Crystal record: CoNiAgSb4 (C2/m)

This crystal was modelled from Co2AgSn4 (R-3m) by replacing Sn by Sb, then replacing 50% of the Co by Ni in an ordered pattern.

We optimised the atoms and lattice with plane-wave PBEsol in our DFT code, keeping the symmetry. We then ran r2SCAN (VASP) and MVS (VASP) on the result. For comparison we relaxed it with the machine-learned potential MACE-MPA-0.

Computing times, on virtual CPUs of a shared AMD EPYC server
Method | k-points | One run
PBEsol (our DFT code) | 8×5×8 | 1.8 min on 2 CPUs
r2SCAN (VASP) | 8×5×8 | not given
MVS (VASP) | 8×5×8 | not given
MACE-MPA-0 | n/a | under 1 s on 1 CPU
PBEsol+DMFT (w2dynamics) | 8×6×8 | not given
One run is the wall time to compute the 14-atom cell from scratch, at fixed geometry with those k-points, plus any analysis of its bands, orbitals and charges, which differs between methods. DMFT's k-points and times are for primitive cells, which can have fewer atoms, and one run covers its bands and all the iterations of its loop.

The properties listed below are for a state with no moment on Co or Ni. MVS is the meta-GGA “made very simple”, a forerunner of SCAN. The density of states is a broadened average over interpolated bands, and can be 20% or more from the value at the Fermi level itself.

The crystal is monoclinic (C2/m). Its primitive cell in extended XYZ format, in Å:
14
Lattice="-4.2303 0 0 0 -7.3273 0.0034 2.1151 1.217 9.0345" pbc="T T T"
Ni 0 -0.002 2.689
Ni 0 -2.444 6.347
Co -2.115 -3.67 2.763
Co -2.115 -6.104 6.277
Ag 0 -7.293 0.008
Ag 0 -2.481 9.031
Sb 0 0.001 5.494
Sb -2.115 -3.668 5.464
Sb 0 -2.448 3.542
Sb -2.115 -6.106 3.575
Sb 0 -4.858 1.561
Sb -2.115 -1.258 1.496
Sb 0 -4.916 7.479
Sb -2.115 -1.189 7.54

Property | Method and value
Formation energy (eV/atom) | PBEsol gives −0.067, MACE-MPA-0 gives −0.054
Volume per atom (Å³) | PBEsol gives 20.00, MACE-MPA-0 gives 21.10
Bulk modulus (GPa) | MACE-MPA-0 gives 78
Density of states within 0.4 eV of E_F (states/eV per atom) | PBEsol gives 0.54, r2SCAN gives 0.49, MVS gives 0.49

It has no band gap in PBEsol. The hybrid HSE06 in our DFT code has no result, as its relaxation didn't settle in 14 steps. Dynamical mean-field theory (PBEsol+DMFT in w2dynamics; U = 7.3 eV and J = 0.88 eV on Co d; U = 8.5 eV and J = 0.93 eV on Ni d; a static U of 2 eV on Sb p) describes the paramagnet at 600 K. Such results depend on U and J, and some true Mott insulators stay metals. The paramagnet is a Fermi liquid. It has a mass enhancement of 1.2 and no large unscreened d moment.

At 0 K, MACE-MPA-0 finds no imaginary vibration in a supercell of 28 atoms. Its PBEsol energy of mixing from Co2AgSb4 and Ni2AgSb4 in the R-3m structure is +11 meV/atom.